Relaxed structures: KCuS

One point defect at a time was put into KCuS: S vacancy; Cu-on-S antisite; Cu interstitial. The perfect cell has 24 atoms. Its lattice was held, and the atoms relaxed.

A neutral S vacancy in KCuS (P63/mmc), 24-atom cell, relaxed in r2SCAN:
{"group": "P-6", "cell": {"a": 7.918, "c": 9.491}, "sites": [["Cu", "1d", "1/3", "2/3", 0.5], ["Cu", "1e", "2/3", "1/3", 0], ["Cu", "3j", 0.1597, 0.8328, 0], ["Cu", "3k", 0.4832, 0.3068, 0.5], ["K", "2g", 0, 0, 0.2805], ["K", "6l", 0.011, 0.4768, 0.2411], ["S", "1c", "1/3", "2/3", 0], ["S", "3j", 0.3329, 0.1675, 0], ["S", "3k", 0.1151, 0.7708, 0.5]]}

A neutral S vacancy in KCuS (P63/mmc), 24-atom cell, relaxed in PBEsol:
{"group": "P-6", "cell": {"a": 7.835, "c": 9.47}, "sites": [["Cu", "1d", "1/3", "2/3", 0.5], ["Cu", "1e", "2/3", "1/3", 0], ["Cu", "3j", 0.1603, 0.8325, 0], ["Cu", "3k", 0.4805, 0.3044, 0.5], ["K", "2g", 0, 0, 0.281], ["K", "6l", 0.0103, 0.4778, 0.2411], ["S", "1c", "1/3", "2/3", 0], ["S", "3j", 0.3329, 0.1669, 0], ["S", "3k", 0.1172, 0.7738, 0.5]]}

A neutral S vacancy in KCuS (P63/mmc), 24-atom cell, relaxed in r2SCAN+D3(BJ):
{"group": "P-6", "cell": {"a": 7.876, "c": 9.337}, "sites": [["Cu", "1d", "1/3", "2/3", 0.5], ["Cu", "1e", "2/3", "1/3", 0], ["Cu", "3j", 0.1602, 0.8326, 0], ["Cu", "3k", 0.4805, 0.3025, 0.5], ["K", "2g", 0, 0, 0.2776], ["K", "6l", 0.0109, 0.4758, 0.2422], ["S", "1c", "1/3", "2/3", 0], ["S", "3j", 0.3329, 0.1678, 0], ["S", "3k", 0.1165, 0.7739, 0.5]]}

A neutral Cu-on-S antisite in KCuS (P63/mmc), 24-atom cell, spin-polarized, relaxed in r2SCAN:
{"group": "P-6m2", "cell": {"a": 7.918, "c": 9.491}, "sites": [["Cu", "1a", 0, 0, 0], ["Cu", "1b", 0, 0, 0.5], ["Cu", "1f", "2/3", "1/3", 0.5], ["Cu", "3j", 0.5002, 0.0004, 0], ["Cu", "3k", 0.1752, 0.3503, 0.5], ["K", "2h", "1/3", "2/3", 0.2458], ["K", "6n", 0.3343, 0.1671, 0.2492], ["S", "1e", "2/3", "1/3", 0], ["S", "3j", 0.1667, 0.3333, 0], ["S", "3k", 0.5016, 0.0032, 0.5]]}

A neutral Cu-on-S antisite in KCuS (P63/mmc), 24-atom cell, spin-polarized, relaxed in PBEsol:
{"group": "P-6m2", "cell": {"a": 7.835, "c": 9.47}, "sites": [["Cu", "1d", "1/3", "2/3", 0.5], ["Cu", "1e", "2/3", "1/3", 0], ["Cu", "1f", "2/3", "1/3", 0.5], ["Cu", "3j", 0.1669, 0.3339, 0], ["Cu", "3k", 0.3142, 0.1571, 0.5], ["K", "2g", 0, 0, 0.2451], ["K", "6n", 0.0003, 0.5001, 0.2495], ["S", "1c", "1/3", "2/3", 0], ["S", "3j", 0.3334, 0.1667, 0], ["S", "3k", 0.1685, 0.3371, 0.5]]}

A neutral Cu-on-S antisite in KCuS (P63/mmc), 24-atom cell, spin-polarized, relaxed in r2SCAN+D3(BJ):
{"group": "P-6m2", "cell": {"a": 7.876, "c": 9.337}, "sites": [["Cu", "1d", "1/3", "2/3", 0.5], ["Cu", "1e", "2/3", "1/3", 0], ["Cu", "1f", "2/3", "1/3", 0.5], ["Cu", "3j", 0.1668, 0.3337, 0], ["Cu", "3k", 0.317, 0.1585, 0.5], ["K", "2g", 0, 0, 0.2462], ["K", "6n", 0.0007, 0.5004, 0.2493], ["S", "1c", "1/3", "2/3", 0], ["S", "3j", 0.3334, 0.1667, 0], ["S", "3k", 0.1682, 0.3365, 0.5]]}

A neutral Cu interstitial in KCuS (P63/mmc), 24-atom cell, spin-polarized, relaxed in r2SCAN:
{"group": "P3m1", "cell": {"a": 7.918, "c": 9.491}, "sites": [["Cu", "1a", 0, 0, 0.3021], ["Cu", "1a", 0, 0, 0.5666], ["Cu", "1c", "2/3", "1/3", 0.7524], ["Cu", "3d", 0.0076, 0.5038, 0.2391], ["Cu", "3d", 0.1653, 0.3306, 0.7425], ["K", "1b", "1/3", "2/3", 0.4942], ["K", "1b", "1/3", "2/3", 0.9904], ["K", "3d", 0.3322, 0.1661, 0.0045], ["K", "3d", 0.3854, 0.1927, 0.4828], ["S", "1a", 0, 0, 0.7919], ["S", "1c", "2/3", "1/3", 0.227], ["S", "3d", 0.1668, 0.3337, 0.2458], ["S", "3d", 0.5003, 0.0005, 0.7437]]}

A neutral Cu interstitial in KCuS (P63/mmc), 24-atom cell, spin-polarized, relaxed in PBEsol:
{"group": "P3m1", "cell": {"a": 7.835, "c": 9.47}, "sites": [["Cu", "1a", 0, 0, 0.3017], ["Cu", "1a", 0, 0, 0.5654], ["Cu", "1c", "2/3", "1/3", 0.7519], ["Cu", "3d", 0.0069, 0.5035, 0.2393], ["Cu", "3d", 0.165, 0.33, 0.7418], ["K", "1b", "1/3", "2/3", 0.4946], ["K", "1b", "1/3", "2/3", 0.9896], ["K", "3d", 0.3316, 0.1658, 0.0044], ["K", "3d", 0.3861, 0.1931, 0.4832], ["S", "1a", 0, 0, 0.7915], ["S", "1c", "2/3", "1/3", 0.2269], ["S", "3d", 0.1666, 0.3331, 0.2473], ["S", "3d", 0.5002, 0.0003, 0.7434]]}

A neutral Cu interstitial in KCuS (P63/mmc), 24-atom cell, spin-polarized, relaxed in r2SCAN+D3(BJ):
{"group": "P3m1", "cell": {"a": 7.876, "c": 9.337}, "sites": [["Cu", "1a", 0, 0, 0.3], ["Cu", "1a", 0, 0, 0.5652], ["Cu", "1c", "2/3", "1/3", 0.7537], ["Cu", "3d", 0.0073, 0.5036, 0.2389], ["Cu", "3d", 0.165, 0.3301, 0.7424], ["K", "1b", "1/3", "2/3", 0.4943], ["K", "1b", "1/3", "2/3", 0.9905], ["K", "3d", 0.3325, 0.1663, 0.0043], ["K", "3d", 0.3858, 0.1929, 0.4836], ["S", "1a", 0, 0, 0.7935], ["S", "1c", "2/3", "1/3", 0.2262], ["S", "3d", 0.1668, 0.3335, 0.2456], ["S", "3d", 0.5002, 0.0003, 0.7441]]}
